Computed properties of Y6InGaC2 (Fm-3m)

This crystal was modelled from Y3GaC (Pm-3m) by making a 1 + 1 superlattice of Ga and Al (111) planes (on the ordered crystal's own axes), then replacing Al by In.

How was it computed?
The geometry is from PBEsol (VASP, 520 eV cutoff) under symmetry constraints. Values from the machine-learned potential PET-MAD-S 1.6 follow a separate relaxation.

Computing times, on virtual CPUs of a shared Intel Xeon server
Method | k-points | One run
PBEsol (VASP) | 6×6×6 | 4 min on 1 CPU
HSE06 (VASP) | 3×3×3 | 2.5 min on 16 CPUs
PET-MAD-S 1.6 | n/a | under 1 s on 1 CPU
One run is the wall time to compute the 10-atom cell from scratch, at fixed geometry with those k-points, plus any analysis of its bands, orbitals and charges, which differs between methods.

The formation energy's elemental references include diamond-cubic C.

What does the calculation predict?
Property | PBEsol | PET-MAD-S 1.6
Formation energy (eV/atom) | −0.555 | −0.684
Volume per atom (Å³) | 22.62 | 23.24
Bulk modulus (GPa) | 84 | 88
Shear modulus (GPa) | 67 | 64
Debye temperature from elasticity (K) | 407 | 399

It has no band gap in PBEsol.

What is known of its stability?
At 0 K, PET-MAD-S 1.6 finds a vibration that is very soft or unstable.

Where are the atoms?
The crystal is cubic (Fm-3m). Its primitive cell in extended XYZ format, in Å:
10
Lattice="3.4197 5.9231 0 6.8394 0 0 3.4197 1.9744 -5.5844" pbc="T T T"
C 10.259 5.923 -4.188
C 3.42 1.974 -1.396
In 0 0 0
Ga 6.839 3.949 -2.792
Y 3.42 0 0
Y 3.42 3.949 -2.792
Y 5.13 2.962 0
Y 1.71 0.987 -2.792
Y 1.71 2.962 0
Y 5.13 0.987 -2.792